Computed properties of CaMg4Au2 (P42/mnm)

The starting structure is a calculated one from the Alexandria database (agm005958426).

How was it computed?
Structure relaxed by r2SCAN in our DFT code. Also run on that structure: the hybrid HSE06 (our DFT code). Relaxed separately: PBEsol (our DFT code) and the machine-learned potential PET-MAD-S 1.6.

Computing times, on virtual CPUs of a shared AMD EPYC server
Method | k-points | One run
r2SCAN (our DFT code) | 4×4×7 | 71 s on 1 CPU
r2SCAN (VASP) | 4×4×7 | not given
PBEsol (our DFT code) | 4×4×7 | 44 s on 1 CPU
v2-sregTM (VASP) | 4×4×7 | not given
r2SCAN+SOC (our DFT code) | 4×4×7 | 57 s on 4 CPUs
HSE06 (our DFT code) | 4×4×7 | 62 s on 8 CPUs
PET-MAD-S 1.6 | n/a | under 1 s on 1 CPU
One run is the wall time to compute the 14-atom cell from scratch, at fixed geometry with those k-points, plus any analysis of its bands, orbitals and charges, which differs between methods.

HSE06 tends to make a metal's bands too wide and its moments too large, so a GGA is often nearer to measurement. The density of states is a broadened average over interpolated bands, and can be 20% or more from the value at the Fermi level itself.

Where are the atoms?
data_CaMg4Au2
_symmetry_space_group_name_H-M 'P42/mnm'
_symmetry_Int_Tables_number 136
_cell_length_a 8.293
_cell_length_b 8.293
_cell_length_c 4.462
_cell_angle_alpha 90
_cell_angle_beta 90
_cell_angle_gamma 90
loop_
_atom_site_label
_atom_site_fract_x
_atom_site_fract_y
_atom_site_fract_z
Mg1 0.1622 0.588 0
Ca1 0 0 0
Au1 0.2762 0.2762 0

What does the calculation predict?
Property | r2SCAN | HSE06 | PBEsol | PET-MAD-S 1.6
Formation energy (eV/atom) | −0.523 | n/a | −0.489 | −0.519
Volume per atom (Å³) | 21.92 | n/a | 21.67 | 21.91
Bulk modulus (GPa) | n/a | n/a | 55 | 58
Density of states within 0.4 eV of E_F (states/eV per atom) | 0.39 | 0.35 | 0.42 | n/a
Shear modulus (GPa) | n/a | n/a | 24 | 23
Debye temperature from elasticity (K) | n/a | n/a | 245 | 238
Highest phonon at Γ (cm⁻¹) | n/a | n/a | 314 | 314

It has no band gap in r2SCAN. It has none in HSE06 either.

What is known of its stability?
At 0 K, PBEsol finds no imaginary vibration at the zone centre.